Relaxed structures: Pb3Se2Te

Films of Pb3Se2Te with (100) faces were cut to different thicknesses. Each has the bulk's composition, and bare surfaces. Indices refer to the conventional cell of the ordered crystal (Immm). On the cubic axes of the simpler crystal in which Se and Te aren't told apart, (100) is of the type {110}. The in-plane lattice was held at the bulk's, and all atoms relaxed.

The (100) surface of Pb3Se2Te (Immm), 4.5 Å film, relaxed in PBE (VASP):
12
Lattice="13.4376 0 0 0 6.3584 0 0 0 15.2365" pbc="T T F"
Te 0 0 6.381
Se 4.482 0 6.631
Se 8.955 0 6.631
Pb 0 3.179 6.781
Pb 4.43 3.179 6.786
Pb 9.008 3.179 6.786
Pb 2.289 0 8.45
Pb 6.719 0 8.455
Pb 11.148 0 8.45
Se 2.236 3.179 8.605
Se 11.201 3.179 8.605
Te 6.719 3.179 8.856

The (100) surface of Pb3Se2Te (Immm), 6.7 Å film, relaxed in PBE (VASP):
18
Lattice="13.4376 0 0 0 6.3584 0 0 0 17.4729" pbc="T T F"
Te 0 0 6.435
Se 4.477 0 6.617
Se 8.96 0 6.617
Pb 0 3.179 6.644
Pb 4.36 3.179 6.639
Pb 9.077 3.179 6.639
Pb 2.372 0 8.736
Pb 6.719 0 8.736
Pb 11.066 0 8.736
Se 2.245 3.179 8.736
Te 6.719 3.179 8.736
Se 11.193 3.179 8.736
Pb 0 3.179 10.829
Pb 4.36 3.179 10.834
Pb 9.077 3.179 10.834
Se 4.477 0 10.856
Se 8.96 0 10.856
Te 0 0 11.038

The (100) surface of Pb3Se2Te (Immm), 8.9 Å film, relaxed in PBE (VASP):
24
Lattice="13.4376 0 0 0 6.3584 0 0 0 19.7094" pbc="T T F"
Te 0 0 6.326
Se 4.502 0 6.473
Se 8.935 0 6.473
Pb 4.384 3.179 6.62
Pb 9.053 3.179 6.62
Pb 0 3.179 6.747
Pb 6.719 0 8.341
Pb 2.345 0 8.395
Pb 11.092 0 8.395
Se 2.271 3.179 8.571
Te 6.719 3.179 8.635
Se 11.166 3.179 8.571
Te 0 0 11.074
Se 4.447 0 11.138
Se 8.99 0 11.138
Pb 4.373 3.179 11.314
Pb 9.064 3.179 11.314
Pb 0 3.179 11.368
Pb 6.719 0 12.963
Pb 2.335 0 13.089
Pb 11.103 0 13.089
Se 2.217 3.179 13.237
Se 11.221 3.179 13.237
Te 6.719 3.179 13.383
